Relaxed structures: MgSiP2

A uniaxial stress strained MgSiP2 along [001]. Positive strain is tensile. The atoms and the rest of the lattice relaxed, so that the only stress is the imposed one.

MgSiP2 (I-42d), -0.75% uniaxial strain along [001], relaxed in r2SCAN (VASP):
{"group": "I-42d", "cell": {"a": 5.729, "c": 10.108}, "sites": [["Mg", "4a", 0, 0, 0], ["P", "8d", 0.2071, 0.75, 0.625], ["Si", "4b", 0, 0, 0.5]]}

MgSiP2 (I-42d), -0.75% uniaxial strain along [001], relaxed in PBEsol (Quantum ESPRESSO):
{"group": "I-42d", "cell": {"a": 5.749, "c": 9.997}, "sites": [["Mg", "4a", 0, 0, 0], ["P", "8d", 0.2072, 0.75, 0.625], ["Si", "4b", 0, 0, 0.5]]}

MgSiP2 (I-42d), -0.75% uniaxial strain along [001], relaxed in WC (SIESTA):
{"group": "I-42d", "cell": {"a": 5.783, "c": 10.011}, "sites": [["Mg", "4a", 0, 0, 0], ["P", "8d", 0.2071, 0.75, 0.625], ["Si", "4b", 0, 0, 0.5]]}

MgSiP2 (I-42d), -1.5% uniaxial strain along [001], relaxed in r2SCAN (VASP):
{"group": "I-42d", "cell": {"a": 5.744, "c": 10.031}, "sites": [["Mg", "4a", 0, 0, 0], ["P", "8d", 0.2069, 0.75, 0.625], ["Si", "4b", 0, 0, 0.5]]}

MgSiP2 (I-42d), -1.5% uniaxial strain along [001], relaxed in PBEsol (Quantum ESPRESSO):
{"group": "I-42d", "cell": {"a": 5.765, "c": 9.921}, "sites": [["Mg", "4a", 0, 0, 0], ["P", "8d", 0.2071, 0.75, 0.625], ["Si", "4b", 0, 0, 0.5]]}

MgSiP2 (I-42d), -1.5% uniaxial strain along [001], relaxed in WC (SIESTA):
{"group": "I-42d", "cell": {"a": 5.8, "c": 9.936}, "sites": [["Mg", "4a", 0, 0, 0], ["P", "8d", 0.2069, 0.75, 0.625], ["Si", "4b", 0, 0, 0.5]]}

MgSiP2 (I-42d), -2.25% uniaxial strain along [001], relaxed in r2SCAN (VASP):
{"group": "I-42d", "cell": {"a": 5.76, "c": 9.955}, "sites": [["Mg", "4a", 0, 0, 0], ["P", "8d", 0.2067, 0.75, 0.625], ["Si", "4b", 0, 0, 0.5]]}

MgSiP2 (I-42d), -2.25% uniaxial strain along [001], relaxed in PBEsol (Quantum ESPRESSO):
{"group": "I-42d", "cell": {"a": 5.781, "c": 9.846}, "sites": [["Mg", "4a", 0, 0, 0], ["P", "8d", 0.2069, 0.75, 0.625], ["Si", "4b", 0, 0, 0.5]]}

MgSiP2 (I-42d), -2.25% uniaxial strain along [001], relaxed in WC (SIESTA):
{"group": "I-42d", "cell": {"a": 5.816, "c": 9.86}, "sites": [["Mg", "4a", 0, 0, 0], ["P", "8d", 0.2068, 0.75, 0.625], ["Si", "4b", 0, 0, 0.5]]}

MgSiP2 (I-42d), -2.25% uniaxial strain along [001], other dimensions held, relaxed in r2SCAN (VASP):
{"group": "I-42d", "cell": {"a": 5.713, "c": 9.955}, "sites": [["Mg", "4a", 0, 0, 0], ["P", "8d", 0.2077, 0.75, 0.625], ["Si", "4b", 0, 0, 0.5]]}

MgSiP2 (I-42d), -2.25% uniaxial strain along [001], other dimensions held, relaxed in PBEsol (Quantum ESPRESSO):
{"group": "I-42d", "cell": {"a": 5.733, "c": 9.846}, "sites": [["Mg", "4a", 0, 0, 0], ["P", "8d", 0.2079, 0.75, 0.625], ["Si", "4b", 0, 0, 0.5]]}

MgSiP2 (I-42d), -2.25% uniaxial strain along [001], other dimensions held, relaxed in WC (SIESTA):
{"group": "I-42d", "cell": {"a": 5.767, "c": 9.86}, "sites": [["Mg", "4a", 0, 0, 0], ["P", "8d", 0.2078, 0.75, 0.625], ["Si", "4b", 0, 0, 0.5]]}
